Orthorhombic Sc3CP from first principles

The starting structure is a calculated one, made by putting other elements into a structure from the Materials Project or the Crystallography Open Database and relaxing it with the learned potential PET-OMat.

How was it computed?
Our DFT code relaxed the cell in r2SCAN, with our DFT code's soft PAW datasets, plane waves to 500 eV, Gaussian smearing of 0.1 eV. A copy was also relaxed with the hybrid HSE06 (our DFT code), PBEsol (our DFT code) and the machine-learned potential PET-OMAD-S.

Computing times, on virtual CPUs of a shared AMD EPYC server
Method | k-points | One run
r2SCAN (our DFT code) | 9×9×4 | 82 s on 1 CPU
PBEsol (our DFT code) | 9×9×4 | 62 s on 1 CPU
r2SCAN+SOC (our DFT code) | 9×9×4 | 2.1 min on 2 CPUs
r2SCAN-L (VASP) | 9×9×4 | not given
HSE06 (our DFT code) | 9×9×4 | 60 s on 8 CPUs
HSE12 (our DFT code) | 9×9×4 | 54 s on 8 CPUs
PET-OMAD-S | n/a | under 1 s on 1 CPU
One run is the wall time to compute the 10-atom cell from scratch, at fixed geometry with those k-points, plus any analysis of its bands, orbitals and charges, which differs between methods.

The formation energy's elemental references include diamond-cubic C and orthorhombic P. HSE06 tends to make a metal's bands too wide and its moments too large, so a GGA is often nearer to measurement. The density of states is a broadened average over interpolated bands, and can be 20% or more from the value at the Fermi level itself.

Where are the atoms?
Orthorhombic, Cmcm (No. 63), with a = 3.522 Å, b = 11.073 Å, c = 8.531 Å
C 4a (0, 0, 0)
P 4c (0, 0.2521, 1/4)
Sc 4c (0, 0.0669, 3/4), 8f (0, 0.6291, 0.055)

What does the calculation predict?
Property | r2SCAN | HSE06 | PBEsol | PET-OMAD-S
Formation energy (eV/atom) | −1.082 | −1.050 | −0.978 | −0.976
Volume per atom (Å³) | 16.63 | 16.54 | 16.11 | 16.08
Bulk modulus (GPa) | 113 | 115 | 116 | 106
Density of states at E_F (states/eV per atom) | 0.75 | 0.49 | 0.84 | n/a
Shear modulus (GPa) | 75 | 81 | 71 | 76
Debye temperature from elasticity (K) | 594 | 616 | 577 | 594
Highest phonon at Γ (cm⁻¹) | n/a | 511 | 521 | 520

It has no band gap in r2SCAN, and the states at the Fermi level are mainly Sc d. It has none in HSE06 or HSE12 either.

What is known of its stability?
At 0 K, PBEsol finds no imaginary vibration at the zone centre.